Relaxed structures: Ge3Si

One point defect at a time was put into Ge3Si: Ge vacancy (site 3 of 6); Ge vacancy (site 5 of 6). The perfect cell has 32 atoms. Its lattice was held, and the atoms relaxed.

A neutral Ge vacancy (site 3 of 6) in Ge3Si (P3m1), 32-atom cell, spin-polarized, relaxed in PBE (GPAW):
{"group": "P3m1", "cell": {"a": 8.028, "c": 13.173}, "sites": [["Ge", "1a", 0, 0, 0.5855], ["Ge", "1a", 0, 0, 0.9425], ["Ge", "1b", "1/3", "2/3", 0.6535], ["Ge", "1b", "1/3", "2/3", 0.8438], ["Ge", "1c", "2/3", "1/3", 0.1589], ["Ge", "3d", 0.0006, 0.5003, 0.0939], ["Ge", "3d", 0.1601, 0.3201, 0.1557], ["Ge", "3d", 0.3182, 0.1591, 0.8473], ["Ge", "3d", 0.3304, 0.1652, 0.6553], ["Ge", "3d", 0.5004, 0.0008, 0.5877], ["Ge", "3d", 0.5022, 0.0044, 0.9055], ["Si", "1a", 0, 0, 0.4008], ["Si", "1c", "2/3", "1/3", 0.3458], ["Si", "3d", 0.1668, 0.3336, 0.344], ["Si", "3d", 0.5002, 0.0005, 0.4016]]}

A neutral Ge vacancy (site 5 of 6) in Ge3Si (P3m1), 32-atom cell, relaxed in PBE (GPAW):
{"group": "P3m1", "cell": {"a": 8.028, "c": 13.173}, "sites": [["Ge", "1a", 0, 0, 0.6775], ["Ge", "1b", "1/3", "2/3", 0.1586], ["Ge", "1c", "2/3", "1/3", 0.0964], ["Ge", "1c", "2/3", "1/3", 0.5867], ["Ge", "1c", "2/3", "1/3", 0.9069], ["Ge", "3d", 0.0002, 0.5001, 0.8423], ["Ge", "3d", 0.1566, 0.3131, 0.899], ["Ge", "3d", 0.1626, 0.3253, 0.5937], ["Ge", "3d", 0.1654, 0.3308, 0.0905], ["Ge", "3d", 0.3316, 0.1658, 0.1605], ["Ge", "3d", 0.5002, 0.0005, 0.6524], ["Si", "1b", "1/3", "2/3", 0.3509], ["Si", "1c", "2/3", "1/3", 0.4021], ["Si", "3d", 0.1653, 0.3307, 0.4061], ["Si", "3d", 0.3322, 0.1661, 0.3481]]}
